Relaxed structures: MgCd4S5

Biaxial strain was applied to MgCd4S5 in the (11-20) plane. Positive strain is tensile. Indices refer to the conventional cell of the ordered crystal (R3m). On the cubic axes of the simpler crystal in which Mg and Cd aren't told apart, (11-20) is of the type {110}. The atoms and the rest of the lattice relaxed, so that the only stress is the imposed one.

MgCd4S5 (R3m), relaxed in vdW-DF2 (VASP):
{"group": "R3m", "cell": {"a": 4.243, "c": 52.084}, "sites": [["Cd", "3a", 0, 0, 0.2001], ["Cd", "3a", 0, 0, 0.3971], ["Cd", "3a", 0, 0, 0.6013], ["Cd", "3a", 0, 0, 0.7987], ["Mg", "3a", 0, 0, 0.9999], ["S", "3a", 0, 0, 0.1496], ["S", "3a", 0, 0, 0.3466], ["S", "3a", 0, 0, 0.551], ["S", "3a", 0, 0, 0.7483], ["S", "3a", 0, 0, 0.9524]]}

MgCd4S5 (R3m), relaxed in PBE0 (our DFT code):
{"group": "R3m", "cell": {"a": 4.129, "c": 50.535}, "sites": [["Cd", "3a", 0, 0, 0.201], ["Cd", "3a", 0, 0, 0.3992], ["Cd", "3a", 0, 0, 0.6021], ["Cd", "3a", 0, 0, 0.8001], ["Mg", "3a", 0, 0, 0.0002], ["S", "3a", 0, 0, 0.0486], ["S", "3a", 0, 0, 0.2514], ["S", "3a", 0, 0, 0.4495], ["S", "3a", 0, 0, 0.6525], ["S", "3a", 0, 0, 0.8505]]}

MgCd4S5 (R3m), -1.2% biaxial strain in the (11-20) plane, relaxed in HSE06 (our DFT code):
{"group": "Cm", "cell": {"a": 7.071, "b": 4.18, "c": 16.821, "beta": 98.05}, "sites": [["Cd", "2a", 0.0986, 0.5, 0.8031], ["Cd", "2a", 0.1979, 0, 0.6003], ["Cd", "2a", 0.2974, 0.5, 0.3975], ["Cd", "2a", 0.3968, 0, 0.1941], ["Mg", "2a", 0.4991, 0.5, 0], ["S", "2a", 0.0518, 0.5, 0.651], ["S", "2a", 0.1512, 0, 0.4482], ["S", "2a", 0.2507, 0.5, 0.2453], ["S", "2a", 0.3491, 0, 0.0417], ["S", "2a", 0.4525, 0.5, 0.8539]]}

MgCd4S5 (R3m), -1.2% biaxial strain in the (11-20) plane, relaxed in PBEsol (our DFT code):
{"group": "Cm", "cell": {"a": 7.011, "b": 4.148, "c": 16.656, "beta": 98.07}, "sites": [["Cd", "2a", 0.0985, 0.5, 0.8025], ["Cd", "2a", 0.1979, 0, 0.6003], ["Cd", "2a", 0.2973, 0.5, 0.3978], ["Cd", "2a", 0.3967, 0, 0.1947], ["Mg", "2a", 0.4989, 0.5, 0.0003], ["S", "2a", 0.0518, 0.5, 0.6505], ["S", "2a", 0.1513, 0, 0.448], ["S", "2a", 0.2508, 0.5, 0.2456], ["S", "2a", 0.3494, 0, 0.0423], ["S", "2a", 0.4525, 0.5, 0.853]]}

MgCd4S5 (R3m), -1.2% biaxial strain in the (11-20) plane, relaxed in r2SCAN (our DFT code):
{"group": "Cm", "cell": {"a": 7.062, "b": 4.177, "c": 16.808, "beta": 98.05}, "sites": [["Cd", "2a", 0.0982, 0.5, 0.8029], ["Cd", "2a", 0.1977, 0, 0.6003], ["Cd", "2a", 0.2972, 0.5, 0.3975], ["Cd", "2a", 0.3968, 0, 0.1941], ["Mg", "2a", 0.4992, 0.5, 0.0001], ["S", "2a", 0.0518, 0.5, 0.6509], ["S", "2a", 0.1513, 0, 0.4482], ["S", "2a", 0.251, 0.5, 0.2454], ["S", "2a", 0.3493, 0, 0.0416], ["S", "2a", 0.4524, 0.5, 0.854]]}

MgCd4S5 (R3m), -1.2% biaxial strain in the (11-20) plane, relaxed in PBE0 (our DFT code):
{"group": "Cm", "cell": {"a": 7.065, "b": 4.178, "c": 16.809, "beta": 98.05}, "sites": [["Cd", "2a", 0.0985, 0.5, 0.803], ["Cd", "2a", 0.198, 0, 0.6003], ["Cd", "2a", 0.2974, 0.5, 0.3975], ["Cd", "2a", 0.3967, 0, 0.1941], ["Mg", "2a", 0.4992, 0.5, 0], ["S", "2a", 0.0518, 0.5, 0.651], ["S", "2a", 0.1512, 0, 0.4481], ["S", "2a", 0.2507, 0.5, 0.2453], ["S", "2a", 0.3492, 0, 0.0418], ["S", "2a", 0.4524, 0.5, 0.8539]]}

MgCd4S5 (R3m), -2.4% biaxial strain in the (11-20) plane, relaxed in HSE06 (our DFT code):
{"group": "Cm", "cell": {"a": 6.985, "b": 4.231, "c": 16.617, "beta": 98.05}, "sites": [["Cd", "2a", 0.0958, 0.5, 0.8038], ["Cd", "2a", 0.1957, 0, 0.601], ["Cd", "2a", 0.2956, 0.5, 0.398], ["Cd", "2a", 0.3957, 0, 0.1945], ["Mg", "2a", 0.4984, 0.5, 0.0006], ["S", "2a", 0.0532, 0.5, 0.6505], ["S", "2a", 0.1531, 0, 0.4476], ["S", "2a", 0.2532, 0.5, 0.2447], ["S", "2a", 0.3511, 0, 0.0409], ["S", "2a", 0.4533, 0.5, 0.8535]]}

MgCd4S5 (R3m), -2.4% biaxial strain in the (11-20) plane, relaxed in PBEsol (our DFT code):
{"group": "Cm", "cell": {"a": 6.926, "b": 4.201, "c": 16.454, "beta": 98.07}, "sites": [["Cd", "2a", 0.0957, 0.5, 0.8034], ["Cd", "2a", 0.1955, 0, 0.601], ["Cd", "2a", 0.2953, 0.5, 0.3984], ["Cd", "2a", 0.3955, 0, 0.1951], ["Mg", "2a", 0.4981, 0.5, 0.0009], ["S", "2a", 0.0533, 0.5, 0.65], ["S", "2a", 0.1532, 0, 0.4475], ["S", "2a", 0.2534, 0.5, 0.2449], ["S", "2a", 0.3516, 0, 0.0414], ["S", "2a", 0.4535, 0.5, 0.8525]]}

MgCd4S5 (R3m), -2.4% biaxial strain in the (11-20) plane, relaxed in r2SCAN (our DFT code):
{"group": "Cm", "cell": {"a": 6.976, "b": 4.231, "c": 16.604, "beta": 98.05}, "sites": [["Cd", "2a", 0.0948, 0.5, 0.8037], ["Cd", "2a", 0.1954, 0, 0.601], ["Cd", "2a", 0.2953, 0.5, 0.3981], ["Cd", "2a", 0.3958, 0, 0.1946], ["Mg", "2a", 0.4987, 0.5, 0.0007], ["S", "2a", 0.0533, 0.5, 0.6504], ["S", "2a", 0.1533, 0, 0.4476], ["S", "2a", 0.2538, 0.5, 0.2447], ["S", "2a", 0.3517, 0, 0.0408], ["S", "2a", 0.453, 0.5, 0.8535]]}

MgCd4S5 (R3m), -2.4% biaxial strain in the (11-20) plane, relaxed in PBE0 (our DFT code):
{"group": "Cm", "cell": {"a": 6.98, "b": 4.229, "c": 16.605, "beta": 98.05}, "sites": [["Cd", "2a", 0.0957, 0.5, 0.8038], ["Cd", "2a", 0.1957, 0, 0.601], ["Cd", "2a", 0.2956, 0.5, 0.398], ["Cd", "2a", 0.3956, 0, 0.1945], ["Mg", "2a", 0.4983, 0.5, 0.0006], ["S", "2a", 0.0532, 0.5, 0.6505], ["S", "2a", 0.1531, 0, 0.4476], ["S", "2a", 0.2532, 0.5, 0.2447], ["S", "2a", 0.3512, 0, 0.0409], ["S", "2a", 0.4533, 0.5, 0.8534]]}

MgCd4S5 (R3m), -3.6% biaxial strain in the (11-20) plane, relaxed in HSE06 (our DFT code):
{"group": "Cm", "cell": {"a": 6.899, "b": 4.284, "c": 16.412, "beta": 98.05}, "sites": [["Cd", "2a", 0.0924, 0.5, 0.8046], ["Cd", "2a", 0.1932, 0, 0.6017], ["Cd", "2a", 0.2937, 0.5, 0.3986], ["Cd", "2a", 0.3949, 0, 0.1949], ["Mg", "2a", 0.4975, 0.5, 0.0012], ["S", "2a", 0.0546, 0.5, 0.65], ["S", "2a", 0.1552, 0, 0.447], ["S", "2a", 0.2562, 0.5, 0.244], ["S", "2a", 0.3534, 0, 0.04], ["S", "2a", 0.4539, 0.5, 0.853]]}

MgCd4S5 (R3m), -3.6% biaxial strain in the (11-20) plane, relaxed in PBEsol (our DFT code):
{"group": "Cm", "cell": {"a": 6.841, "b": 4.256, "c": 16.252, "beta": 98.07}, "sites": [["Cd", "2a", 0.0922, 0.5, 0.8042], ["Cd", "2a", 0.193, 0, 0.6017], ["Cd", "2a", 0.2936, 0.5, 0.399], ["Cd", "2a", 0.3946, 0, 0.1955], ["Mg", "2a", 0.4966, 0.5, 0.0016], ["S", "2a", 0.0549, 0.5, 0.6495], ["S", "2a", 0.1556, 0, 0.4468], ["S", "2a", 0.2566, 0.5, 0.2442], ["S", "2a", 0.3536, 0, 0.0404], ["S", "2a", 0.4543, 0.5, 0.8521]]}

MgCd4S5 (R3m), -3.6% biaxial strain in the (11-20) plane, relaxed in r2SCAN (our DFT code):
{"group": "Cm", "cell": {"a": 6.89, "b": 4.287, "c": 16.4, "beta": 98.05}, "sites": [["Cd", "2a", 0.0908, 0.5, 0.8045], ["Cd", "2a", 0.1926, 0, 0.6017], ["Cd", "2a", 0.2933, 0.5, 0.3988], ["Cd", "2a", 0.3951, 0, 0.1951], ["Mg", "2a", 0.498, 0.5, 0.0013], ["S", "2a", 0.0549, 0.5, 0.6498], ["S", "2a", 0.1556, 0, 0.4469], ["S", "2a", 0.2572, 0.5, 0.244], ["S", "2a", 0.3543, 0, 0.0399], ["S", "2a", 0.4532, 0.5, 0.8529]]}

MgCd4S5 (R3m), -3.6% biaxial strain in the (11-20) plane, relaxed in vdW-DF2 (VASP):
{"group": "Cm", "cell": {"a": 7.085, "b": 4.396, "c": 16.903, "beta": 98.03}, "sites": [["Cd", "2a", 0.091, 0.5, 0.8056], ["Cd", "2a", 0.193, 0, 0.6018], ["Cd", "2a", 0.2937, 0.5, 0.3978], ["Cd", "2a", 0.3957, 0, 0.1929], ["Mg", "2a", 0.4993, 0.5, 0.0012], ["S", "2a", 0.0544, 0.5, 0.6513], ["S", "2a", 0.1552, 0, 0.4473], ["S", "2a", 0.257, 0.5, 0.2433], ["S", "2a", 0.353, 0, 0.0378], ["S", "2a", 0.4527, 0.5, 0.8558]]}

MgCd4S5 (R3m), -3.6% biaxial strain in the (11-20) plane, relaxed in PBE0 (our DFT code):
{"group": "Cm", "cell": {"a": 6.894, "b": 4.282, "c": 16.4, "beta": 98.05}, "sites": [["Cd", "2a", 0.0923, 0.5, 0.8046], ["Cd", "2a", 0.1932, 0, 0.6017], ["Cd", "2a", 0.2937, 0.5, 0.3987], ["Cd", "2a", 0.3948, 0, 0.1949], ["Mg", "2a", 0.4975, 0.5, 0.0012], ["S", "2a", 0.0547, 0.5, 0.65], ["S", "2a", 0.1552, 0, 0.447], ["S", "2a", 0.2562, 0.5, 0.244], ["S", "2a", 0.3535, 0, 0.0401], ["S", "2a", 0.4539, 0.5, 0.8529]]}

MgCd4S5 (R3m), -3.6% biaxial strain in the (11-20) plane, other dimensions held, relaxed in HSE06 (our DFT code):
{"group": "Cm", "cell": {"a": 6.899, "b": 4.132, "c": 16.412, "beta": 98.05}, "sites": [["Cd", "2a", 0.0959, 0.5, 0.804], ["Cd", "2a", 0.1962, 0, 0.6008], ["Cd", "2a", 0.2961, 0.5, 0.3976], ["Cd", "2a", 0.3963, 0, 0.1937], ["Mg", "2a", 0.4991, 0.5, 0.0009], ["S", "2a", 0.0527, 0.5, 0.6511], ["S", "2a", 0.1526, 0, 0.4478], ["S", "2a", 0.2529, 0.5, 0.2446], ["S", "2a", 0.3508, 0, 0.0404], ["S", "2a", 0.4525, 0.5, 0.8542]]}

MgCd4S5 (R3m), -3.6% biaxial strain in the (11-20) plane, other dimensions held, relaxed in PBEsol (our DFT code):
{"group": "Cm", "cell": {"a": 6.841, "b": 4.097, "c": 16.252, "beta": 98.07}, "sites": [["Cd", "2a", 0.0961, 0.5, 0.8036], ["Cd", "2a", 0.1963, 0, 0.6008], ["Cd", "2a", 0.2959, 0.5, 0.3979], ["Cd", "2a", 0.396, 0, 0.1941], ["Mg", "2a", 0.4989, 0.5, 0.0013], ["S", "2a", 0.0529, 0.5, 0.6506], ["S", "2a", 0.1525, 0, 0.4477], ["S", "2a", 0.2527, 0.5, 0.2448], ["S", "2a", 0.351, 0, 0.0407], ["S", "2a", 0.4527, 0.5, 0.8535]]}

MgCd4S5 (R3m), -3.6% biaxial strain in the (11-20) plane, other dimensions held, relaxed in r2SCAN (our DFT code):
{"group": "Cm", "cell": {"a": 6.89, "b": 4.127, "c": 16.4, "beta": 98.05}, "sites": [["Cd", "2a", 0.0951, 0.5, 0.8038], ["Cd", "2a", 0.1962, 0, 0.6008], ["Cd", "2a", 0.2958, 0.5, 0.3976], ["Cd", "2a", 0.3964, 0, 0.1937], ["Mg", "2a", 0.4995, 0.5, 0.001], ["S", "2a", 0.0529, 0.5, 0.651], ["S", "2a", 0.1526, 0, 0.4478], ["S", "2a", 0.2532, 0.5, 0.2447], ["S", "2a", 0.3513, 0, 0.0403], ["S", "2a", 0.452, 0.5, 0.8543]]}

MgCd4S5 (R3m), -3.6% biaxial strain in the (11-20) plane, other dimensions held, relaxed in PBE0 (our DFT code):
{"group": "Cm", "cell": {"a": 6.894, "b": 4.129, "c": 16.4, "beta": 98.05}, "sites": [["Cd", "2a", 0.0959, 0.5, 0.8039], ["Cd", "2a", 0.1962, 0, 0.6008], ["Cd", "2a", 0.2961, 0.5, 0.3976], ["Cd", "2a", 0.3963, 0, 0.1937], ["Mg", "2a", 0.4991, 0.5, 0.0009], ["S", "2a", 0.0527, 0.5, 0.651], ["S", "2a", 0.1526, 0, 0.4478], ["S", "2a", 0.2529, 0.5, 0.2446], ["S", "2a", 0.3508, 0, 0.0404], ["S", "2a", 0.4525, 0.5, 0.8542]]}
